Pt3Cu2 (P4/m)

The starting structure is a calculated one from the Alexandria database (agm003287300).

Method
The geometry is from r2SCAN (our DFT code, 500 eV cutoff) under symmetry constraints. Single-point runs followed with the hybrid HSE06 (our DFT code). Values from PBEsol (our DFT code) and the machine-learned potential MACE-MPA-0 follow a separate relaxation.

Computing times, on virtual CPUs of a shared AMD EPYC server
Method | k-points | One run
r2SCAN (our DFT code) | 5×5×8 | 45 s on 1 CPU
r2SCAN (VASP) | 5×5×8 | not given
PBEsol (our DFT code) | 5×5×8 | 28 s on 1 CPU
r2SCAN+SOC (our DFT code) | 5×5×8 | 58 s on 2 CPUs
HSE06 (our DFT code) | 5×5×8 | 46 s on 6 CPUs
HISS (our DFT code) | 5×5×8 | 46 s on 6 CPUs
MACE-MPA-0 | n/a | under 1 s on 1 CPU
One run is the wall time to compute the 10-atom cell from scratch, at fixed geometry with those k-points, plus any analysis of its bands, orbitals and charges, which differs between methods.

HSE06 tends to make a metal's bands too wide and its moments too large, so a GGA is often nearer to measurement. The density of states is a broadened average over interpolated bands, and can be 20% or more from the value at the Fermi level itself.

Structure
{"space_group": "P4/m (No. 83)", "abc_angstrom": [6.118, 6.118, 3.717], "angles": [90, 90, 90], "sites": [["Cu", "4k", 0.298, 0.098, 0.5], ["Pt", "1a", 0, 0, 0], ["Pt", "1d", 0.5, 0.5, 0.5], ["Pt", "4j", 0.194, 0.3981, 0]]}

Properties
Property | r2SCAN | HSE06 | PBEsol | MACE-MPA-0
Formation energy (eV/atom) | −0.127 | n/a | −0.092 | −0.115
Volume per atom (Å³) | 13.91 | n/a | 13.68 | 14.24
Bulk modulus (GPa) | n/a | n/a | 238 | 192
Density of states at E_F (states/eV per atom) | 0.93 | 0.62 | 1.04 | n/a
Shear modulus (GPa) | n/a | n/a | 67 | 63
Debye temperature from elasticity (K) | n/a | n/a | 276 | 270
Highest phonon at Γ (cm⁻¹) | n/a | n/a | 225 | 190

It has no band gap in r2SCAN, and the states at the Fermi level are mainly Pt d. It has none in HSE06 or HISS either.

Stability
At 0 K, PBEsol finds no imaginary vibration at the zone centre.